Computed properties of CuBiS2O8 (Pm)

CuBiS2O8 was modelled from CuSbSe2O8 (Pm; itself made from HgSeO4 by substitution) by replacing Se by S, then replacing Sb by Bi.

PBEsol: plane-wave DFT (VASP), gave the structure
PBEsol0: hybrid DFT (VASP), at the PBEsol geometry
MACE-MPA-0: machine-learned potential, relaxed for itself

Computing times, on virtual CPUs of a shared server
Method | k-points | One run
PBEsol (VASP) | 5×4×5 | 4.7 min on 1 CPU
PBEsol0 (VASP) | 3×2×3 | 2.7 min on 16 CPUs
MACE-MPA-0 | n/a | under 1 s on 1 CPU
One run is the wall time to compute the 12-atom cell from scratch, at fixed geometry with those k-points, plus any analysis of its bands, orbitals and charges, which differs between methods.

The PBEsol0 k-mesh misses a band edge, which was reached by a step of 0.44 eV along the PBEsol bands. Spin-orbit coupling is left out of the properties listed below, though the crystal holds Bi. The formation energy's elemental references include the S8 molecule.

Method | Band gap (eV) | Formation energy (eV/atom) | Volume per atom (Å³)
PBEsol | 0.10 | −1.282 | 12.86
PBEsol0 | 2.11 | n/a | n/a
MACE-MPA-0 | n/a | −1.370 | 13.65

The PBEsol gap is so narrow that the bands may be crossed or inverted. mBJ in the program VASP has no result, as it failed a test of convergence.

At 0 K, MACE-MPA-0 finds a vibration that is very soft or unstable.

Monoclinic, Pm (No. 6), with a = 4.757 Å, b = 6.855 Å, c = 4.787 Å, β = 98.7°
O 1b (0.675, 1/2, 0.716), 1a (0.269, 0, 0.218), 1b (0.340, 1/2, 0.044), 1a (0.652, 0, 0.612), 2c (0.794, 0.325, 0.168), 2c (0.215, 0.176, 0.652)
Cu 1a (0.919, 0, 0.954)
S 1b (0.653, 1/2, 0.028), 1a (0.341, 0, 0.528)
Bi 1b (0.133, 1/2, 0.516)

Bi has 8 O at 2.33 to 2.61 Å; S has 4 O at 1.47 to 1.51 Å.